Relaxed structures: Cd3ZnO4

One point defect at a time was put into Cd3ZnO4: O vacancy (next to 4 Cd and 2 Zn); O vacancy (next to 5 Cd and 1 Zn); Zn vacancy. The perfect cell has 32 atoms. Its lattice was held, and the atoms relaxed.

Cd3ZnO4 (Cmmm), relaxed in r2SCAN:
{"group": "Cmmm", "cell": {"a": 6.528, "b": 9.162, "c": 3.278}, "sites": [["Cd", "2a", 0, 0, 0], ["Cd", "4f", 0.25, 0.25, 0.5], ["O", "4h", 0.2441, 0.5, 0.5], ["O", "4i", 0, 0.272, 0], ["Zn", "2b", 0, 0.5, 0]]}

Cd3ZnO4 (Cmmm), relaxed in PBEsol:
{"group": "Cmmm", "cell": {"a": 6.506, "b": 9.147, "c": 3.27}, "sites": [["Cd", "2a", 0, 0, 0], ["Cd", "4f", 0.25, 0.25, 0.5], ["O", "4h", 0.246, 0.5, 0.5], ["O", "4i", 0, 0.2745, 0], ["Zn", "2b", 0, 0.5, 0]]}

A neutral O vacancy (next to 4 Cd and 2 Zn) in Cd3ZnO4 (Cmmm), 32-atom cell, relaxed in r2SCAN:
{"group": "Fmm2", "cell": {"a": 6.556, "b": 18.324, "c": 13.055}, "sites": [["Cd", "8b", 0.25, 0.25, 0.0021], ["Cd", "8c", 0, 0.1191, 0.6286], ["Cd", "8c", 0, 0.1233, 0.3759], ["Cd", "8c", 0, 0.1263, 0.1271], ["Cd", "8c", 0, 0.1266, 0.8751], ["Cd", "8d", 0.2365, 0, 0.7414], ["O", "4a", 0, 0, 0.1197], ["O", "4a", 0, 0, 0.36], ["O", "4a", 0, 0, 0.8839], ["O", "8c", 0, 0.2476, 0.6266], ["O", "8c", 0, 0.2497, 0.3776], ["O", "16e", 0.2461, 0.1094, 0.5028], ["O", "16e", 0.2492, 0.1395, 0.2515], ["Zn", "8b", 0.25, 0.25, 0.2502], ["Zn", "8d", 0.2236, 0, 0.9934]]}

A neutral O vacancy (next to 4 Cd and 2 Zn) in Cd3ZnO4 (Cmmm), 32-atom cell, relaxed in PBEsol:
{"group": "Fmm2", "cell": {"a": 6.54, "b": 18.295, "c": 13.012}, "sites": [["Cd", "8b", 0.25, 0.25, 0.0021], ["Cd", "8c", 0, 0.119, 0.6289], ["Cd", "8c", 0, 0.1234, 0.3759], ["Cd", "8c", 0, 0.1263, 0.1268], ["Cd", "8c", 0, 0.1266, 0.8753], ["Cd", "8d", 0.2367, 0, 0.7412], ["O", "4a", 0, 0, 0.1206], ["O", "4a", 0, 0, 0.3596], ["O", "4a", 0, 0, 0.883], ["O", "8c", 0, 0.2475, 0.6264], ["O", "8c", 0, 0.2498, 0.3779], ["O", "16e", 0.2454, 0.1087, 0.5031], ["O", "16e", 0.2491, 0.1399, 0.2516], ["Zn", "8b", 0.25, 0.25, 0.2501], ["Zn", "8d", 0.2249, 0, 0.9932]]}

A neutral O vacancy (next to 5 Cd and 1 Zn) in Cd3ZnO4 (Cmmm), 32-atom cell, relaxed in r2SCAN:
{"group": "Fmm2", "cell": {"a": 6.556, "b": 13.055, "c": 18.324}, "sites": [["Cd", "4a", 0, 0, 0.0002], ["Cd", "4a", 0, 0, 0.5057], ["Cd", "8c", 0, 0.2487, 0.2485], ["Cd", "16e", 0.2401, 0.1214, 0.6234], ["Cd", "16e", 0.2477, 0.1255, 0.3749], ["O", "4a", 0, 0, 0.1304], ["O", "4a", 0, 0, 0.3725], ["O", "4a", 0, 0, 0.8722], ["O", "8c", 0, 0.2458, 0.1219], ["O", "8c", 0, 0.2497, 0.8754], ["O", "16e", 0.2438, 0.1125, 0.7481], ["O", "16e", 0.2448, 0.1374, 0.999], ["Zn", "4a", 0, 0, 0.2485], ["Zn", "4a", 0, 0, 0.7601], ["Zn", "8c", 0, 0.2475, 0.9998]]}

A neutral O vacancy (next to 5 Cd and 1 Zn) in Cd3ZnO4 (Cmmm), 32-atom cell, relaxed in PBEsol:
{"group": "Fmm2", "cell": {"a": 6.54, "b": 13.012, "c": 18.295}, "sites": [["Cd", "4a", 0, 0, 0.0004], ["Cd", "4a", 0, 0, 0.5052], ["Cd", "8c", 0, 0.2487, 0.2486], ["Cd", "16e", 0.2401, 0.1214, 0.6235], ["Cd", "16e", 0.2478, 0.1255, 0.3748], ["O", "4a", 0, 0, 0.1301], ["O", "4a", 0, 0, 0.3719], ["O", "4a", 0, 0, 0.8727], ["O", "8c", 0, 0.2457, 0.122], ["O", "8c", 0, 0.2495, 0.8756], ["O", "16e", 0.2434, 0.112, 0.7479], ["O", "16e", 0.2461, 0.1376, 0.9993], ["Zn", "4a", 0, 0, 0.2487], ["Zn", "4a", 0, 0, 0.7598], ["Zn", "8c", 0, 0.2481, 0.9998]]}

A neutral Zn vacancy in Cd3ZnO4 (Cmmm), 32-atom cell, relaxed in r2SCAN:
{"group": "Fmmm", "cell": {"a": 6.556, "b": 13.055, "c": 18.324}, "sites": [["Cd", "8h", 0, 0.2378, 0.5], ["Cd", "8i", 0, 0, 0.2454], ["Cd", "32p", 0.2459, 0.1239, 0.3765], ["O", "8i", 0, 0, 0.1173], ["O", "8i", 0, 0, 0.3663], ["O", "16k", 0.25, 0.1339, 0.25], ["O", "16m", 0, 0.2494, 0.1343], ["O", "16o", 0.2224, 0.1294, 0], ["Zn", "4a", 0, 0, 0], ["Zn", "8c", 0, 0.25, 0.25]]}

A neutral Zn vacancy in Cd3ZnO4 (Cmmm), 32-atom cell, relaxed in PBEsol:
{"group": "Fmmm", "cell": {"a": 6.54, "b": 13.012, "c": 18.295}, "sites": [["Cd", "8h", 0, 0.2377, 0.5], ["Cd", "8i", 0, 0, 0.2454], ["Cd", "32p", 0.2459, 0.124, 0.3764], ["O", "8i", 0, 0, 0.117], ["O", "8i", 0, 0, 0.3663], ["O", "16k", 0.25, 0.1341, 0.25], ["O", "16m", 0, 0.2492, 0.1346], ["O", "16o", 0.2218, 0.1296, 0], ["Zn", "4a", 0, 0, 0], ["Zn", "8c", 0, 0.25, 0.25]]}
